Relaxed structures: Sr2LuBiO6

In Sr2LuBiO6, every Bi atom was replaced by P, As or Sb. Each began in the structure of Sr2LuBiO6, and the atoms and the lattice relaxed within its symmetry.

Sr2LuBiO6 (C2/m), relaxed in MS0 (VASP):
{"group": "C2/m", "cell": {"a": 10.228, "b": 5.94, "c": 5.956, "beta": 125.31}, "sites": [["Bi", "2d", 0, 0.5, 0.5], ["Lu", "2a", 0, 0, 0], ["O", "4i", 0.2445, 0.5, 0.8392], ["O", "8j", 0.0533, 0.2527, 0.3085], ["Sr", "4i", 0.249, 0, 0.7339]]}

Sr2LuBiO6 (C2/m), relaxed in AM05 (SIESTA):
{"group": "C2/m", "cell": {"a": 10.232, "b": 5.92, "c": 5.959, "beta": 125.19}, "sites": [["Bi", "2d", 0, 0.5, 0.5], ["Lu", "2a", 0, 0, 0], ["O", "4i", 0.247, 0.5, 0.8452], ["O", "8j", 0.0574, 0.2502, 0.3104], ["Sr", "4i", 0.249, 0, 0.7315]]}

Sr2LuPO6 (Fm-3m), relaxed in PBEsol (our DFT code):
{"group": "Fm-3m", "cell": {"a": 7.748}, "sites": [["Lu", "4a", 0, 0, 0], ["O", "24e", 0, 0, 0.2772], ["P", "4b", 0, 0, 0.5], ["Sr", "8c", 0.25, 0.25, 0.25]]}

Sr2LuPO6 (Fm-3m), relaxed in MS0 (VASP):
{"group": "Fm-3m", "cell": {"a": 7.799}, "sites": [["Lu", "4a", 0, 0, 0], ["O", "24e", 0, 0, 0.278], ["P", "4b", 0, 0, 0.5], ["Sr", "8c", 0.25, 0.25, 0.25]]}

Sr2LuPO6 (started in Fm-3m), relaxed in AM05 (SIESTA):
{"group": "C2/m", "cell": {"a": 9.511, "b": 5.491, "c": 5.492, "beta": 125.26}, "sites": [["Lu", "2a", 0, 0, 0], ["O", "4i", 0.2237, 0.5, 0.7238], ["O", "8j", 0.0001, 0.2763, 0.2764], ["P", "2d", 0, 0.5, 0.5], ["Sr", "4i", 0.25, 0, 0.75]]}

Sr2LuAsO6 (C2/m), relaxed in PBEsol (our DFT code):
{"group": "C2/m", "cell": {"a": 9.697, "b": 5.601, "c": 5.644, "beta": 125.28}, "sites": [["As", "2d", 0, 0.5, 0.5], ["Lu", "2a", 0, 0, 0], ["O", "4i", 0.2302, 0.5, 0.7824], ["O", "8j", 0.0276, 0.2676, 0.2983], ["Sr", "4i", 0.2485, 0, 0.7452]]}

Sr2LuAsO6 (C2/m), relaxed in MS0 (VASP):
{"group": "C2/m", "cell": {"a": 9.764, "b": 5.642, "c": 5.676, "beta": 125.21}, "sites": [["As", "2d", 0, 0.5, 0.5], ["Lu", "2a", 0, 0, 0], ["O", "4i", 0.2299, 0.5, 0.7799], ["O", "8j", 0.0265, 0.2682, 0.2973], ["Sr", "4i", 0.2488, 0, 0.7456]]}

Sr2LuAsO6 (C2/m), relaxed in AM05 (SIESTA):
{"group": "C2/m", "cell": {"a": 9.749, "b": 5.624, "c": 5.674, "beta": 125.31}, "sites": [["As", "2d", 0, 0.5, 0.5], ["Lu", "2a", 0, 0, 0], ["O", "4i", 0.232, 0.5, 0.7831], ["O", "8j", 0.027, 0.2659, 0.2959], ["Sr", "4i", 0.2486, 0, 0.7456]]}

Sr2LuSbO6 (C2/m), relaxed in MS0 (VASP):
{"group": "C2/m", "cell": {"a": 10.025, "b": 5.816, "c": 5.842, "beta": 125.29}, "sites": [["Lu", "2a", 0, 0, 0], ["O", "4i", 0.2372, 0.5, 0.8149], ["O", "8j", 0.0424, 0.2597, 0.3056], ["Sb", "2d", 0, 0.5, 0.5], ["Sr", "4i", 0.2486, 0, 0.7394]]}

Sr2LuSbO6 (C2/m), relaxed in AM05 (SIESTA):
{"group": "C2/m", "cell": {"a": 10.014, "b": 5.796, "c": 5.852, "beta": 125.14}, "sites": [["Lu", "2a", 0, 0, 0], ["O", "4i", 0.2398, 0.5, 0.8223], ["O", "8j", 0.0464, 0.2565, 0.3073], ["Sb", "2d", 0, 0.5, 0.5], ["Sr", "4i", 0.248, 0, 0.737]]}

Sr2LuSbO6 (C2/m), held on the lattice of Sr2LuBiO6, relaxed in r2SCAN (our DFT code):
{"group": "C2/m", "cell": {"a": 10.178, "b": 5.908, "c": 5.932, "beta": 125.26}, "sites": [["Lu", "2a", 0, 0, 0], ["O", "4i", 0.2365, 0.5, 0.8085], ["O", "8j", 0.0395, 0.2606, 0.3037], ["Sb", "2d", 0, 0.5, 0.5], ["Sr", "4i", 0.2481, 0, 0.7388]]}

Sr2LuSbO6 (C2/m), held on the lattice of Sr2LuBiO6, relaxed in PBEsol (our DFT code):
{"group": "C2/m", "cell": {"a": 10.144, "b": 5.891, "c": 5.912, "beta": 125.22}, "sites": [["Lu", "2a", 0, 0, 0], ["O", "4i", 0.2373, 0.5, 0.8148], ["O", "8j", 0.043, 0.2594, 0.3063], ["Sb", "2d", 0, 0.5, 0.5], ["Sr", "4i", 0.2481, 0, 0.7366]]}

Sr2LuSbO6 (C2/m), held on the lattice of Sr2LuBiO6, relaxed in MS0 (VASP):
{"group": "C2/m", "cell": {"a": 10.228, "b": 5.94, "c": 5.956, "beta": 125.31}, "sites": [["Lu", "2a", 0, 0, 0], ["O", "4i", 0.2367, 0.5, 0.8095], ["O", "8j", 0.0398, 0.2604, 0.3035], ["Sb", "2d", 0, 0.5, 0.5], ["Sr", "4i", 0.2483, 0, 0.7387]]}

Sr2LuSbO6 (C2/m), held on the lattice of Sr2LuBiO6, relaxed in AM05 (SIESTA):
{"group": "C2/m", "cell": {"a": 10.233, "b": 5.92, "c": 5.959, "beta": 125.18}, "sites": [["Lu", "2a", 0, 0, 0], ["O", "4i", 0.2392, 0.5, 0.8192], ["O", "8j", 0.0454, 0.2573, 0.3067], ["Sb", "2d", 0, 0.5, 0.5], ["Sr", "4i", 0.248, 0, 0.7349]]}
